Relaxed structures from a DFT study of C on O's site in HfO2 (P42/nmc)

They can include metastable forms and reference structures, such as a clean host or a free molecule. Learned potentials proposed many of the starting structures, and made any amorphous part.

A periodic cell (CHf48O95, charge +4), relaxed in r2SCAN:
144
Lattice="0 -7.1528 10.4038 7.1528 -10.7293 0 7.1528 10.7293 0" pbc="T T T"
O 1.948 -0.025 0.093
O 4.413 0.779 0.181
O 4.451 -6.232 0.327
O 7.98 -6.172 0.288
O 8.066 -2.696 0.273
O 11.686 -2.623 0.329
O 4.055 -2.484 0.276
O 8.021 0.894 0.319
O 11.589 0.92 0.264
O 4.527 4.517 0.297
O 8.186 8.103 0.285
O 7.959 4.425 0.374
Hf 4.391 -4.394 1.296
Hf 11.6 -4.429 1.337
Hf 8.066 -0.927 1.323
Hf 11.583 -0.843 1.347
Hf 4.437 2.72 1.286
Hf 8.01 6.235 1.301
Hf 7.945 -7.904 1.374
Hf 8.02 -4.409 1.358
Hf 8.031 2.687 1.435
Hf 11.566 2.748 1.361
Hf 4.535 -0.885 1.455
Hf 0.784 -1.084 1.609
O 9.775 -8.139 2.29
O 9.799 -4.565 2.345
O 6.227 -4.523 2.325
O 2.63 -4.413 2.334
O 6.242 6.175 2.345
O 6.201 -8.04 2.381
O 2.684 -0.998 2.379
O 6.31 -0.921 2.39
O 9.824 -0.944 2.363
O 6.213 2.627 2.364
O 9.816 2.662 2.415
O 13.274 -0.986 2.478
O 7.971 -9.927 2.807
O 4.396 -6.256 2.904
O 8.011 -6.339 2.904
O 11.577 -2.82 2.939
O 0.823 -2.674 2.924
O 4.511 -2.697 2.858
O 8.043 -2.741 2.889
O 4.456 0.826 2.877
O 8.049 0.883 2.921
O 11.59 0.878 2.89
O 4.425 4.368 2.875
O 8.029 4.397 3.03
Hf 9.807 -6.252 3.916
Hf 6.179 -6.248 3.896
Hf 2.701 -2.659 3.915
Hf 6.267 -2.683 3.931
Hf 9.817 -2.696 3.944
Hf 2.631 0.918 3.859
Hf 6.258 0.899 3.944
Hf 6.183 4.458 3.921
Hf 6.198 -9.827 3.951
Hf 2.665 -6.272 4.035
Hf 13.327 -2.678 4.003
Hf 9.817 0.868 3.959
O 9.839 -8.052 4.909
O 6.199 -4.476 4.94
O 2.622 -4.433 4.933
O 2.683 -0.844 4.937
O 6.229 -11.599 4.998
O 6.201 -8.02 4.956
O 9.873 -4.483 4.967
O 13.517 -4.498 4.959
O 6.243 -0.914 4.954
O 9.915 -0.936 4.96
O 6.368 2.68 4.994
O 9.807 2.628 5.052
O 8.02 -9.806 5.429
O 4.421 -2.658 5.447
O 4.485 -9.828 5.5
O 4.409 -6.255 5.48
O 11.672 -6.267 5.476
O 8.052 -6.243 5.489
O 8.049 -2.694 5.485
O 11.703 -2.713 5.536
O 0.895 -2.605 5.482
O 8.058 0.811 5.497
O 4.535 0.929 5.504
O 8.171 4.461 5.819
Hf 8.083 -11.559 6.504
Hf 4.52 -8.049 6.51
Hf 8.074 -8.039 6.472
Hf 11.655 -8.043 6.543
Hf 8.065 -4.472 6.508
Hf 11.61 -4.495 6.535
Hf 0.881 -4.36 6.476
Hf 4.556 -4.424 6.48
Hf 4.481 -0.879 6.468
Hf 11.664 -0.885 6.523
Hf 8.062 2.574 6.508
Hf 7.998 -0.959 6.569
O 9.882 -11.591 7.549
O 6.311 -8.173 7.531
O 9.824 -8.12 7.507
O 2.704 -4.673 7.507
O 6.332 -4.251 7.501
O 6.207 -0.959 7.544
O 6.301 -11.651 7.569
O 13.417 -4.661 7.556
O 9.805 -4.396 7.571
O 9.846 -0.806 7.553
O 6.322 2.945 7.623
O 2.712 -7.88 7.758
O 4.778 -6.202 7.95
O 11.428 -6.244 8.044
O 8.067 -13.499 8.103
O 8.096 -9.897 8.071
O 4.477 -9.842 8.081
O 8.025 -6.255 8.081
O 4.412 -2.768 8.086
O 11.654 -2.707 8.116
O 4.565 1.026 8.126
O 8.005 0.956 8.074
O 8.087 -2.548 8.161
Hf 3.08 -6.107 8.921
Hf 6.32 -9.808 9.026
O 0.901 -6.042 9.004
Hf 2.675 -10.021 9.052
Hf 9.882 -9.81 9.085
Hf 13.082 -6.179 9.126
Hf 9.867 -2.75 9.127
Hf 6.244 -2.665 9.112
Hf 2.696 -2.609 9.139
Hf 6.26 -13.328 9.176
Hf 6.358 -6.302 9.243
Hf 9.731 -6.242 9.175
Hf 6.289 1 9.224
O 9.907 -11.583 10.147
O 9.812 -8.033 10.148
O 6.154 -4.505 10.133
O 2.747 -4.428 10.138
O 9.812 -0.975 10.14
O 6.345 -0.815 10.133
O 6.221 -15.159 10.195
O 6.081 -11.509 10.15
O 6.268 -8.11 10.201
O 9.813 -4.475 10.201
O 13.494 -7.924 10.287
C 1.062 -6.238 10.305

A periodic cell (CHf48O95, charge -1, atomic moments summing to 0.7 μB), relaxed in r2SCAN:
144
Lattice="0 -7.1528 10.4038 7.1528 -10.7293 0 7.1528 10.7293 0" pbc="T T T"
C 0.888 0.896 0.141
O 8.065 -6.347 0.291
O 4.348 -6.21 0.303
O 4.584 -2.729 0.31
O 8.051 -2.729 0.319
O 11.585 -2.682 0.304
O 4.638 0.885 0.331
O 8.043 0.894 0.311
O 11.441 0.903 0.332
O 4.5 4.469 0.301
O 8.033 4.519 0.278
O 8.016 8.136 0.277
Hf 4.474 -4.471 1.342
Hf 8.048 -4.532 1.296
Hf 11.618 -4.471 1.303
Hf 4.493 -0.912 1.277
Hf 8.05 -0.911 1.286
Hf 11.618 -0.875 1.299
Hf 4.472 2.665 1.297
Hf 8.042 2.71 1.269
Hf 11.602 2.702 1.271
Hf 8.044 6.316 1.277
Hf 8.03 -8.093 1.371
Hf 0.915 -0.85 1.363
O 6.229 -8.05 2.317
O 9.842 -8.041 2.334
O 2.675 -4.451 2.308
O 6.266 -4.489 2.325
O 9.833 -4.486 2.313
O 2.71 -0.896 2.318
O 6.271 -0.908 2.321
O 9.826 -0.907 2.32
O 13.407 -0.904 2.325
O 6.265 2.699 2.309
O 9.82 2.704 2.307
O 6.256 6.273 2.296
O 8.044 4.492 2.84
O 8.047 -9.835 2.95
O 4.468 -6.244 2.9
O 8.042 -6.241 2.923
O 0.898 -2.704 2.909
O 4.475 -2.699 2.91
O 8.048 -2.701 2.906
O 11.618 -2.696 2.902
O 4.474 0.906 2.909
O 8.047 0.894 2.893
O 11.619 0.88 2.905
O 4.471 4.483 2.898
Hf 6.235 -9.833 3.928
Hf 2.658 -6.271 3.873
Hf 9.843 -6.256 3.909
Hf 6.247 -6.246 3.919
Hf 2.687 -2.685 3.915
Hf 6.269 -2.679 3.906
Hf 9.832 -2.685 3.902
Hf 13.406 -2.681 3.903
Hf 2.705 0.905 3.932
Hf 6.269 0.888 3.894
Hf 9.826 0.883 3.894
Hf 6.274 4.467 3.872
O 6.247 -11.622 4.923
O 6.25 -8.04 4.924
O 9.835 -8.038 4.933
O 2.667 -4.48 4.906
O 6.247 -4.465 4.926
O 9.843 -4.472 4.92
O 13.425 -4.476 4.895
O 2.683 -0.889 4.921
O 6.247 -0.895 4.917
O 9.852 -0.9 4.914
O 6.274 2.681 4.902
O 9.826 2.678 4.897
O 8.049 4.465 5.392
O 4.477 -9.827 5.503
O 8.043 -9.829 5.528
O 4.467 -6.258 5.497
O 8.039 -6.255 5.512
O 11.629 -6.262 5.493
O 0.897 -2.667 5.495
O 4.452 -2.687 5.51
O 8.043 -2.683 5.497
O 11.634 -2.692 5.5
O 4.46 0.902 5.509
O 8.048 0.875 5.482
Hf 0.905 -4.486 6.443
Hf 8.031 2.689 6.443
Hf 8.054 -11.618 6.522
Hf 4.484 -8.033 6.517
Hf 8.044 -8.038 6.53
Hf 11.607 -8.035 6.527
Hf 4.475 -4.478 6.524
Hf 8.043 -4.471 6.521
Hf 11.608 -4.483 6.511
Hf 4.464 -0.894 6.514
Hf 8.036 -0.9 6.511
Hf 11.626 -0.898 6.502
O 6.259 -11.636 7.519
O 9.838 -11.624 7.522
O 2.665 -8.058 7.492
O 6.26 -8.066 7.523
O 9.828 -8.059 7.528
O 2.671 -4.455 7.506
O 6.259 -4.458 7.519
O 13.425 -4.466 7.491
O 9.829 -4.449 7.513
O 6.25 -0.896 7.51
O 9.832 -0.882 7.506
O 6.263 2.668 7.5
O 0.893 -6.262 7.891
O 8.051 -13.415 8.1
O 4.48 -9.855 8.097
O 8.047 -9.862 8.118
O 4.483 -6.267 8.091
O 8.044 -6.257 8.104
O 11.602 -6.254 8.089
O 4.468 -2.684 8.108
O 8.041 -2.657 8.088
O 11.61 -2.662 8.092
O 4.464 0.894 8.109
O 8.035 0.896 8.087
Hf 13.488 -6.199 9.047
Hf 6.254 -13.417 9.072
Hf 6.261 -9.869 9.131
Hf 9.829 -9.865 9.126
Hf 2.678 -9.828 9.064
Hf 2.6 -6.32 9.053
Hf 6.249 -6.26 9.132
Hf 9.839 -6.263 9.133
Hf 2.682 -2.739 9.116
Hf 6.264 -2.653 9.112
Hf 9.825 -2.649 9.117
Hf 6.254 0.952 9.111
O 6.012 -15.162 10.07
O 6.306 -11.681 10.127
O 9.825 -11.668 10.119
O 2.913 -8.087 10.075
O 6.318 -8.075 10.107
O 9.776 -8.074 10.112
O 13.277 -7.978 10.103
O 2.801 -4.539 10.11
O 6.308 -4.445 10.103
O 9.766 -4.441 10.096
O 6.258 -0.851 10.106
O 9.776 -0.837 10.111

A periodic cell (CHf48O95, charge +1, atomic moments summing to 0.8 μB), relaxed in r2SCAN:
144
Lattice="0 -7.1528 10.4038 7.1528 -10.7293 0 7.1528 10.7293 0" pbc="T T T"
C 0.899 0.892 0.065
O 8.045 -6.317 0.265
O 4.364 -6.207 0.301
O 4.583 -2.734 0.291
O 8.045 -2.687 0.281
O 11.527 -2.719 0.289
O 4.524 0.902 0.292
O 8.042 0.904 0.277
O 11.569 0.903 0.292
O 4.555 4.521 0.293
O 8.038 4.494 0.349
O 8.049 8.116 0.264
Hf 4.454 -4.468 1.338
Hf 8.042 -4.479 1.262
Hf 11.631 -4.463 1.327
Hf 4.469 -0.934 1.29
Hf 8.041 -0.907 1.292
Hf 11.611 -0.927 1.297
Hf 4.479 2.73 1.304
Hf 8.041 2.703 1.329
Hf 11.607 2.731 1.307
Hf 8.042 6.296 1.297
Hf 8.042 -8.03 1.376
Hf 0.879 -0.905 1.389
O 6.239 -8.029 2.334
O 9.845 -8.034 2.337
O 6.261 -4.501 2.312
O 9.828 -4.498 2.308
O 2.668 -4.434 2.329
O 2.691 -0.908 2.327
O 6.269 -0.905 2.31
O 9.816 -0.898 2.311
O 13.387 -0.898 2.341
O 6.26 2.691 2.33
O 9.821 2.699 2.328
O 6.259 6.291 2.325
O 8.042 -9.826 2.838
O 4.45 -6.26 2.899
O 8.046 -6.283 2.88
O 4.473 -2.676 2.882
O 8.043 -2.714 2.875
O 11.61 -2.674 2.884
O 0.884 -2.643 2.874
O 4.472 0.889 2.879
O 8.041 0.892 2.868
O 11.609 0.902 2.88
O 4.483 4.464 2.896
O 8.041 4.485 2.991
Hf 6.226 -9.804 3.891
Hf 6.251 -6.251 3.894
Hf 9.839 -6.254 3.894
Hf 2.681 -2.653 3.902
Hf 6.257 -2.699 3.888
Hf 9.826 -2.702 3.891
Hf 13.396 -2.654 3.912
Hf 2.702 0.926 3.887
Hf 6.257 0.865 3.88
Hf 9.823 0.862 3.884
Hf 2.685 -6.269 3.955
Hf 6.245 4.461 3.953
O 6.221 -11.58 4.914
O 6.219 -8.023 4.921
O 9.86 -8.027 4.922
O 6.219 -4.478 4.92
O 9.879 -4.48 4.918
O 2.6 -4.443 4.926
O 13.483 -4.448 4.925
O 2.708 -0.852 4.907
O 6.212 -0.928 4.906
O 9.886 -0.929 4.907
O 6.328 2.645 4.929
O 9.759 2.647 4.925
O 8.041 -9.806 5.445
O 0.888 -2.587 5.449
O 4.441 -9.81 5.486
O 4.391 -6.253 5.492
O 11.695 -6.259 5.491
O 8.044 -6.249 5.47
O 4.412 -2.7 5.489
O 8.051 -2.7 5.471
O 11.684 -2.702 5.495
O 8.05 0.793 5.452
O 4.497 0.918 5.486
O 8.045 4.466 5.709
Hf 0.898 -4.364 6.433
Hf 8.045 2.57 6.435
Hf 8.051 -11.543 6.514
Hf 4.461 -8.039 6.529
Hf 8.045 -8.043 6.488
Hf 11.635 -8.042 6.535
Hf 4.457 -4.472 6.534
Hf 8.045 -4.472 6.5
Hf 11.636 -4.473 6.533
Hf 8.046 -0.962 6.534
Hf 4.469 -0.892 6.453
Hf 11.628 -0.886 6.457
O 6.241 -11.606 7.51
O 9.86 -11.584 7.504
O 6.278 -8.13 7.502
O 9.811 -8.126 7.502
O 2.624 -7.86 7.54
O 2.625 -4.665 7.543
O 13.471 -4.66 7.543
O 6.28 -4.38 7.509
O 9.813 -4.39 7.508
O 6.231 -0.924 7.509
O 9.859 -0.915 7.513
O 6.317 2.873 7.546
O 8.058 -13.444 8.036
O 8.043 -6.255 8.049
O 8.041 0.92 8.04
O 8.045 -9.893 8.085
O 4.426 -9.782 8.079
O 4.629 -6.254 8.053
O 11.467 -6.258 8.056
O 4.423 -2.746 8.087
O 11.67 -2.749 8.093
O 8.049 -2.613 8.127
O 4.517 0.967 8.083
Hf 6.293 -13.407 9.099
Hf 2.66 -9.837 9.103
Hf 6.242 -9.842 9.091
Hf 9.848 -9.839 9.084
O 0.894 -6.261 9.07
Hf 2.669 -2.682 9.112
Hf 6.237 -2.664 9.101
Hf 9.863 -2.669 9.105
Hf 6.27 0.906 9.112
Hf 2.948 -6.259 9.184
Hf 6.333 -6.247 9.156
Hf 9.757 -6.248 9.15
Hf 13.147 -6.245 9.189
O 6.08 -15.135 10.135
O 6.32 -11.659 10.105
O 9.785 -11.652 10.103
O 2.887 -8.105 10.121
O 13.243 -8.092 10.145
O 6.286 -8.048 10.106
O 9.809 -8.047 10.108
O 6.28 -4.454 10.12
O 9.799 -4.458 10.119
O 2.847 -4.415 10.141
O 9.785 -0.852 10.118
O 6.294 -0.849 10.114

A periodic cell (CHf48O95, charge +3, atomic moments summing to 0.7 μB), relaxed in r2SCAN:
144
Lattice="0 -7.1528 10.4038 7.1528 -10.7293 0 7.1528 10.7293 0" pbc="T T T"
O 1.972 1.869 0.017
O 8.228 -6.291 0.232
O 8.015 -2.618 0.24
O 11.617 0.913 0.229
O 4.452 1.002 0.15
O 4.078 4.298 0.249
O 7.983 8.001 0.24
O 4.478 -6.242 0.265
O 4.651 -2.747 0.265
O 11.591 -2.69 0.283
O 8.035 0.946 0.254
O 8.066 4.524 0.307
Hf 11.567 -4.527 1.246
Hf 8.007 -4.418 1.212
Hf 4.447 -0.934 1.222
Hf 4.406 -4.475 1.327
Hf 0.791 -0.987 1.333
Hf 8.004 -0.86 1.293
Hf 11.585 -0.91 1.288
Hf 8.049 2.744 1.309
Hf 11.564 2.703 1.283
Hf 4.523 2.674 1.411
Hf 8.02 6.257 1.364
Hf 7.952 -7.894 1.473
O 2.642 -0.857 2.235
O 9.84 -7.963 2.333
O 6.236 -4.512 2.28
O 9.79 -4.54 2.276
O 6.228 -0.891 2.284
O 9.791 -0.938 2.292
O 13.36 -0.899 2.342
O 9.811 2.666 2.309
O 6.219 6.264 2.301
O 6.13 -8.01 2.381
O 2.639 -4.403 2.353
O 6.292 2.693 2.358
O 7.997 -9.765 2.771
O 4.435 -2.654 2.838
O 8.009 -2.723 2.831
O 4.458 0.932 2.818
O 8.026 0.85 2.846
O 11.579 0.854 2.827
O 4.506 4.473 2.845
O 7.98 -6.316 2.872
O 4.378 -6.212 2.874
O 11.583 -2.708 2.863
O 0.856 -2.645 2.861
O 8.043 4.5 2.964
Hf 9.828 -6.248 3.846
Hf 6.22 -2.691 3.845
Hf 9.791 -2.695 3.848
Hf 2.645 0.926 3.822
Hf 6.2 -9.813 3.866
Hf 6.157 -6.231 3.881
Hf 2.655 -2.652 3.898
Hf 13.355 -2.669 3.894
Hf 6.246 0.867 3.885
Hf 9.805 0.859 3.861
Hf 6.237 4.483 3.942
Hf 2.661 -6.262 4
O 6.242 -11.594 4.894
O 6.209 -8.018 4.917
O 9.86 -8.031 4.891
O 6.183 -4.465 4.91
O 9.867 -4.469 4.892
O 13.514 -4.452 4.938
O 6.192 -0.933 4.878
O 9.86 -0.935 4.901
O 2.719 -0.831 4.86
O 9.74 2.628 4.886
O 6.349 2.669 4.919
O 2.624 -4.432 4.979
O 4.461 -9.835 5.414
O 8.046 -9.807 5.388
O 4.401 -6.258 5.447
O 11.694 -6.253 5.439
O 8.056 -6.243 5.434
O 8.038 -2.7 5.435
O 0.92 -2.599 5.436
O 8.027 0.795 5.434
O 4.529 0.922 5.446
O 4.414 -2.688 5.456
O 11.707 -2.703 5.481
O 8.111 4.468 5.728
Hf 8.087 -8.037 6.426
Hf 8.093 -4.479 6.447
Hf 4.511 -0.881 6.427
Hf 11.668 -0.882 6.429
Hf 8.036 2.555 6.436
Hf 8.039 -11.544 6.472
Hf 4.582 -8.076 6.463
Hf 11.642 -8.04 6.477
Hf 11.663 -4.476 6.505
Hf 0.929 -4.354 6.451
Hf 4.508 -4.446 6.491
Hf 8.099 -0.962 6.492
O 9.87 -11.738 7.473
O 6.252 -11.591 7.48
O 6.356 -8.261 7.456
O 9.829 -8.1 7.489
O 2.702 -7.883 7.455
O 13.491 -4.701 7.548
O 6.321 -4.37 7.501
O 9.835 -4.418 7.491
O 6.288 -0.9 7.486
O 9.899 -0.92 7.514
O 6.278 2.826 7.52
O 2.7 -4.658 7.671
O 4.748 -6.33 7.931
O 8.039 -13.48 8.01
O 4.454 -9.79 8.033
O 8.041 -6.254 8.026
O 11.488 -6.256 8.009
O 8.067 0.94 8.041
O 8.12 -9.968 8.057
O 11.712 -2.796 8.076
O 4.481 -2.739 8.052
O 8.11 -2.608 8.079
O 4.505 0.911 8.051
O 0.9 -6.533 8.945
Hf 3.031 -6.428 8.927
Hf 6.318 -2.685 8.995
Hf 2.682 -2.497 9.011
Hf 6.313 -13.455 9.116
Hf 2.71 -9.906 9.053
Hf 6.291 -9.832 9.058
Hf 9.869 -9.736 9.071
Hf 13.158 -6.268 9.115
Hf 9.77 -6.217 9.094
Hf 9.92 -2.667 9.08
Hf 6.256 0.859 9.124
Hf 6.361 -6.17 9.174
O 2.921 -8.154 10.05
O 6.431 -11.682 10.056
O 9.832 -11.529 10.068
O 6.237 -7.988 10.071
O 9.837 -7.992 10.105
O 9.831 -4.444 10.105
O 6.076 -0.972 10.092
O 9.9 -0.879 10.132
O 6.281 -15.198 10.187
O 13.34 -8.076 10.157
O 6.277 -4.38 10.158
C 1.048 -6.325 10.331

A periodic cell (CHf48O95, charge +6), relaxed in r2SCAN:
144
Lattice="0 -7.1528 10.4038 7.1528 -10.7293 0 7.1528 10.7293 0" pbc="T T T"
O 3.801 0.439 0.233
O 1.581 0.458 0.244
O 8.018 0.976 0.236
O 11.667 0.959 0.245
O 4.719 -6.384 0.327
O 8.001 -6.133 0.299
O 4.227 -2.636 0.283
O 7.971 -2.592 0.299
O 11.706 -2.591 0.284
O 7.802 4.352 0.333
O 4.537 4.619 0.289
O 8.329 8.106 0.284
C 2.693 0.106 0.775
Hf 8.152 -0.791 1.249
Hf 4.481 -4.553 1.28
Hf 8.045 -4.352 1.346
Hf 11.52 -0.806 1.266
Hf 4.488 2.904 1.338
Hf 8.048 6.184 1.285
Hf 8.04 -7.847 1.352
Hf 11.632 -4.343 1.353
Hf 8.075 2.678 1.442
Hf 11.593 2.67 1.443
Hf 0.535 -1.091 1.498
Hf 4.846 -1.099 1.5
O 2.692 -0.725 1.751
O 9.84 -4.677 2.285
O 2.696 2.402 2.256
O 6.266 -8.079 2.369
O 6.23 -4.474 2.36
O 2.692 -4.381 2.35
O 9.832 -0.945 2.374
O 6.254 2.657 2.373
O 6.294 6.283 2.355
O 6.551 -1.062 2.465
O 13.137 -1.046 2.463
O 9.834 2.694 2.471
O 7.968 -10.088 2.806
O 4.563 0.622 2.809
O 8.058 -6.394 2.892
O 4.447 -6.264 2.904
O 0.889 -2.543 2.906
O 4.489 -2.548 2.908
O 8.08 0.918 2.901
O 11.59 0.919 2.905
O 4.472 4.353 2.884
O 8.075 4.479 2.905
O 8.126 -2.931 2.978
O 11.55 -2.895 2.96
Hf 6.245 -9.834 3.947
Hf 6.247 -6.291 3.94
Hf 9.839 -6.159 3.949
Hf 6.275 0.888 3.946
Hf 2.691 0.953 3.929
Hf 6.276 4.43 3.949
Hf 2.685 -6.331 3.995
Hf 2.688 -2.846 3.979
Hf 6.337 -2.714 3.978
Hf 13.346 -2.708 3.978
Hf 9.839 -2.639 3.99
Hf 9.833 0.903 4.023
O 2.677 -0.936 4.684
O 9.848 -7.999 4.896
O 6.303 -11.616 4.991
O 6.328 -8.069 4.965
O 2.666 -4.567 4.97
O 6.246 -4.502 4.992
O 13.441 -4.499 4.985
O 9.845 -4.425 4.998
O 6.224 -0.895 4.991
O 9.836 -0.883 5.004
O 6.189 2.65 4.967
O 9.84 2.656 5.12
O 8.147 -9.832 5.434
O 4.38 0.888 5.436
O 4.506 -9.824 5.523
O 4.511 -6.311 5.51
O 8.076 -6.228 5.472
O 11.618 -6.227 5.469
O 0.927 -2.717 5.477
O 4.433 -2.724 5.477
O 7.998 -2.66 5.524
O 11.687 -2.657 5.514
O 8.023 0.903 5.521
O 8.004 4.406 5.514
Hf 8.047 -11.636 6.45
Hf 8.072 -8.046 6.466
Hf 11.616 -8.048 6.464
Hf 0.81 -4.487 6.492
Hf 4.575 -4.484 6.501
Hf 8.073 -4.459 6.512
Hf 11.624 -4.457 6.503
Hf 4.495 -0.911 6.456
Hf 4.467 -8.066 6.607
Hf 8.006 -0.883 6.571
Hf 11.698 -0.88 6.571
Hf 8.076 2.658 6.613
O 2.691 -4.494 7.438
O 9.843 -11.614 7.458
O 9.845 -8.095 7.503
O 6.327 -11.632 7.576
O 6.293 -8.013 7.583
O 6.333 -4.457 7.595
O 13.354 -4.466 7.594
O 9.853 -4.433 7.586
O 6.218 -0.922 7.577
O 9.848 -0.848 7.594
O 6.244 2.711 7.584
O 2.692 -8.003 7.813
O 11.564 -6.264 8.041
O 8.127 -6.246 8.041
O 8.079 -13.459 8.089
O 4.501 -9.85 8.099
O 8.047 -9.813 8.068
O 0.842 -6.21 8.074
O 4.542 -6.208 8.07
O 4.46 -2.727 8.089
O 8.057 -2.641 8.128
O 11.651 -2.632 8.121
O 4.493 0.905 8.058
O 8.037 0.873 8.097
Hf 2.691 -5.951 8.785
Hf 9.848 -9.772 9.015
Hf 13.315 -6.255 9.01
Hf 6.373 -6.247 9.012
Hf 9.86 -2.774 9.047
Hf 2.693 -10.097 9.092
Hf 6.302 -9.812 9.102
Hf 9.847 -6.176 9.123
Hf 2.693 -2.537 9.09
Hf 6.236 0.929 9.098
Hf 6.319 -13.42 9.167
Hf 6.229 -2.672 9.159
O 6.699 -15.385 10.149
O 6.155 -11.55 10.14
O 9.833 -11.503 10.106
O 9.837 -7.99 10.14
O 2.704 -4.363 10.111
O 6.402 -0.804 10.138
O 6.148 -7.954 10.241
O 13.551 -7.959 10.238
O 5.835 -4.649 10.15
O 9.846 -4.432 10.239
O 9.844 -1.103 10.199

A periodic cell (CHf48O95, charge +5, atomic moments summing to 0.7 μB), relaxed in r2SCAN:
144
Lattice="0 -7.1528 10.4038 7.1528 -10.7293 0 7.1528 10.7293 0" pbc="T T T"
O 8.046 -2.585 0.215
O 11.803 0.942 0.236
O 4.324 0.951 0.219
O 4.855 -6.437 0.286
O 8.09 -6.159 0.272
O 4.342 -2.649 0.309
O 11.808 -2.633 0.331
O 8.037 0.904 0.265
O 4.094 4.305 0.279
O 8.066 4.443 0.314
O 8.057 7.792 0.275
Hf 4.482 -4.507 1.284
Hf 11.604 -4.494 1.282
Hf 8.044 -4.347 1.264
Hf 4.463 -0.895 1.321
Hf 11.611 -0.889 1.341
Hf 8.041 2.662 1.348
Hf 0.89 -1.19 1.364
Hf 8.036 -0.873 1.355
Hf 4.566 2.676 1.414
Hf 11.522 2.662 1.415
Hf 8.035 6.118 1.461
Hf 8.046 -7.808 1.574
O 6.196 -8.004 2.33
O 9.895 -8.004 2.338
O 6.286 -4.524 2.315
O 9.805 -4.517 2.317
O 6.239 -0.896 2.32
O 9.832 -0.887 2.328
O 2.688 -4.441 2.356
O 2.684 -0.926 2.352
O 13.406 -0.913 2.35
O 6.308 2.678 2.397
O 9.773 2.658 2.393
O 6.236 6.287 2.365
O 8.047 -9.795 2.643
O 8.04 -2.679 2.838
O 4.387 -6.262 2.856
O 0.884 -2.663 2.871
O 4.493 -2.716 2.873
O 11.583 -2.695 2.882
O 8.033 0.837 2.878
O 4.477 0.895 2.855
O 11.605 0.892 2.861
O 4.534 4.468 2.863
O 8.042 -6.319 2.955
O 8.039 4.508 2.993
Hf 6.281 -9.89 3.837
Hf 2.659 0.848 3.845
Hf 6.174 -6.282 3.903
Hf 9.904 -6.28 3.909
Hf 2.716 -2.71 3.92
Hf 6.258 -2.743 3.892
Hf 9.818 -2.74 3.903
Hf 13.358 -2.715 3.926
Hf 6.255 0.824 3.928
Hf 9.821 0.826 3.93
Hf 2.674 -6.279 4.012
Hf 6.25 4.445 4.018
O 6.252 -11.629 4.928
O 6.191 -8.09 4.892
O 9.881 -8.086 4.902
O 6.229 -4.51 4.938
O 9.853 -4.511 4.944
O 6.234 -0.972 4.936
O 9.837 -0.973 4.941
O 2.685 -0.898 4.926
O 2.633 -4.481 4.992
O 13.442 -4.479 4.992
O 6.311 2.617 4.961
O 9.757 2.624 4.953
O 8.039 -9.856 5.329
O 4.426 -6.288 5.447
O 4.406 -9.883 5.468
O 8.033 -6.303 5.479
O 11.656 -6.289 5.457
O 0.891 -2.684 5.466
O 4.426 -2.723 5.471
O 8.037 -2.743 5.465
O 11.65 -2.72 5.481
O 4.506 0.849 5.475
O 8.04 0.778 5.453
O 8.033 4.452 5.703
Hf 8.035 -8.108 6.408
Hf 8.028 -11.622 6.475
Hf 4.501 -8.109 6.472
Hf 11.585 -8.105 6.484
Hf 4.459 -4.494 6.503
Hf 8.026 -4.533 6.467
Hf 11.609 -4.49 6.512
Hf 0.888 -4.41 6.529
Hf 8.032 -0.983 6.508
Hf 4.492 -0.939 6.468
Hf 11.569 -0.931 6.478
Hf 8.039 2.525 6.456
O 6.2 -11.669 7.532
O 9.869 -11.656 7.535
O 6.306 -8.202 7.467
O 9.762 -8.167 7.481
O 2.651 -7.868 7.513
O 6.264 -4.435 7.546
O 9.79 -4.445 7.547
O 6.276 2.863 7.521
O 2.723 -4.601 7.618
O 13.361 -4.595 7.61
O 6.255 -0.866 7.557
O 9.806 -0.88 7.559
O 8.041 -13.353 8.024
O 8.033 -9.965 8.028
O 4.662 -6.353 7.987
O 11.426 -6.34 7.999
O 4.399 -9.757 8.094
O 8.024 -6.27 8.069
O 4.459 -2.694 8.067
O 11.606 -2.711 8.076
O 8.029 -2.642 8.086
O 4.516 1.002 8.111
O 8.043 0.969 8.093
O 0.89 -6.066 8.612
Hf 6.241 -9.746 9.04
Hf 9.813 -9.731 9.03
Hf 2.959 -6.463 8.997
Hf 13.132 -6.449 9.005
Hf 6.248 -2.736 9.047
Hf 6.233 -13.243 9.062
Hf 6.32 -6.208 9.143
Hf 9.741 -6.222 9.118
Hf 9.805 -2.751 9.053
Hf 2.682 -2.475 9.068
Hf 2.669 -9.965 9.18
Hf 6.257 0.783 9.18
C 8.056 -15.669 9.401
O 6.905 -15.552 10.133
O 6.22 -11.515 10.112
O 9.909 -11.482 10.116
O 6.156 -7.996 10.113
O 9.938 -7.993 10.123
O 10.068 -1.052 10.133
O 6.049 -1.044 10.142
O 2.451 -8.05 10.168
O 2.019 -4.904 10.182
O 6.209 -4.451 10.197
O 9.891 -4.474 10.188
O 6.549 2.696 10.157
